Relaxed structures: Cs2H2SSe

In Cs2H2SSe, a fraction x of the Se atoms was replaced by Te. Every composition used one cell of 12 atoms with 2 of these sites, and the atoms and the lattice relaxed.

Cs2H2SSe (Pm), relaxed in HSE06 (our DFT code):
{"group": "Pm", "cell": {"a": 4.973, "b": 5.543, "c": 7.455, "beta": 100.92}, "sites": [["Cs", "1a", 0.0097, 0, 0.0055], ["Cs", "1b", 0.4693, 0.5, 0.5241], ["H", "1a", 0.7132, 0, 0.366], ["H", "1b", 0.7276, 0.5, 0.1437], ["S", "1b", 0.4958, 0.5, 0.0173], ["Se", "1a", 0.9681, 0, 0.5025]]}

Cs2H2SSe (Pm), relaxed in LDA (GPAW):
{"group": "Pm", "cell": {"a": 4.873, "b": 5.159, "c": 7.057, "beta": 104.73}, "sites": [["Cs", "1a", 0.0231, 0, 0.0038], ["Cs", "1b", 0.4548, 0.5, 0.5267], ["H", "1a", 0.6934, 0, 0.3216], ["H", "1b", 0.7472, 0.5, 0.1866], ["S", "1b", 0.5215, 0.5, 0.0266], ["Se", "1a", 0.9437, 0, 0.4936]]}

Cs4H4S2TeSe (Cm), relaxed in PBEsol (our DFT code):
{"group": "Cm", "cell": {"a": 9.784, "b": 11.108, "c": 7.935, "beta": 114.62}, "sites": [["Cs", "2a", 0.0047, 0, 0.0239], ["Cs", "2a", 0.4894, 0, 0.9934], ["Cs", "4b", 0.0249, 0.2467, 0.5276], ["H", "2a", 0.3287, 0.5, 0.3373], ["H", "2a", 0.3387, 0, 0.3682], ["H", "4b", 0.2057, 0.2567, 0.1498], ["S", "4b", 0.2611, 0.2518, 0.0189], ["Se", "2a", 0.2699, 0, 0.5032], ["Te", "2a", 0.2605, 0.5, 0.4992]]}

Cs4H4S2TeSe (Cm), relaxed in r2SCAN (our DFT code):
{"group": "Cm", "cell": {"a": 9.974, "b": 11.327, "c": 8.093, "beta": 114.74}, "sites": [["Cs", "2a", 0.005, 0, 0.0256], ["Cs", "2a", 0.4913, 0, 0.9946], ["Cs", "4b", 0.0243, 0.2472, 0.5253], ["H", "2a", 0.3301, 0.5, 0.3462], ["H", "2a", 0.3345, 0, 0.3719], ["H", "4b", 0.206, 0.2548, 0.1435], ["S", "4b", 0.2605, 0.2509, 0.0172], ["Se", "2a", 0.2701, 0, 0.5051], ["Te", "2a", 0.2627, 0.5, 0.5027]]}

Cs4H4S2TeSe (Cm), relaxed in LDA (CP2K):
{"group": "Cm", "cell": {"a": 9.844, "b": 10.631, "c": 7.72, "beta": 114.49}, "sites": [["Cs", "2a", 0.4804, 0, 0.9913], ["Cs", "2a", 0.4974, 0.5, 0.0207], ["Cs", "4b", 0.0337, 0.2503, 0.5359], ["H", "2a", 0.3209, 0.5, 0.3096], ["H", "2a", 0.3211, 0, 0.3424], ["H", "4b", 0.2172, 0.2609, 0.1725], ["S", "4b", 0.257, 0.2508, 0.0246], ["Se", "2a", 0.2709, 0, 0.4986], ["Te", "2a", 0.2687, 0.5, 0.4894]]}

Cs2H2STe (Pm), relaxed in HSE06 (our DFT code):
{"group": "Pm", "cell": {"a": 5.148, "b": 5.737, "c": 7.736, "beta": 101.42}, "sites": [["Cs", "1a", 0.0311, 0, 0.0148], ["Cs", "1b", 0.4869, 0.5, 0.5372], ["H", "1a", 0.6964, 0, 0.3589], ["H", "1b", 0.7072, 0.5, 0.1325], ["S", "1b", 0.484, 0.5, 0.0084], ["Te", "1a", 0.9781, 0, 0.5072]]}

Cs2H2STe (Pm), relaxed in PBEsol (our DFT code):
{"group": "Pm", "cell": {"a": 4.98, "b": 5.628, "c": 7.53, "beta": 102.93}, "sites": [["Cs", "1a", 0.0258, 0, 0.0129], ["Cs", "1b", 0.485, 0.5, 0.5336], ["H", "1a", 0.6752, 0, 0.3472], ["H", "1b", 0.7298, 0.5, 0.1471], ["S", "1b", 0.4941, 0.5, 0.0149], ["Te", "1a", 0.9738, 0, 0.5033]]}

Cs2H2STe (Pm), relaxed in r2SCAN (our DFT code):
{"group": "Pm", "cell": {"a": 5.089, "b": 5.736, "c": 7.671, "beta": 102.82}, "sites": [["Cs", "1a", 0.0233, 0, 0.0144], ["Cs", "1b", 0.4834, 0.5, 0.5303], ["H", "1a", 0.6862, 0, 0.3525], ["H", "1b", 0.7226, 0.5, 0.1417], ["S", "1b", 0.494, 0.5, 0.0138], ["Te", "1a", 0.9741, 0, 0.5063]]}
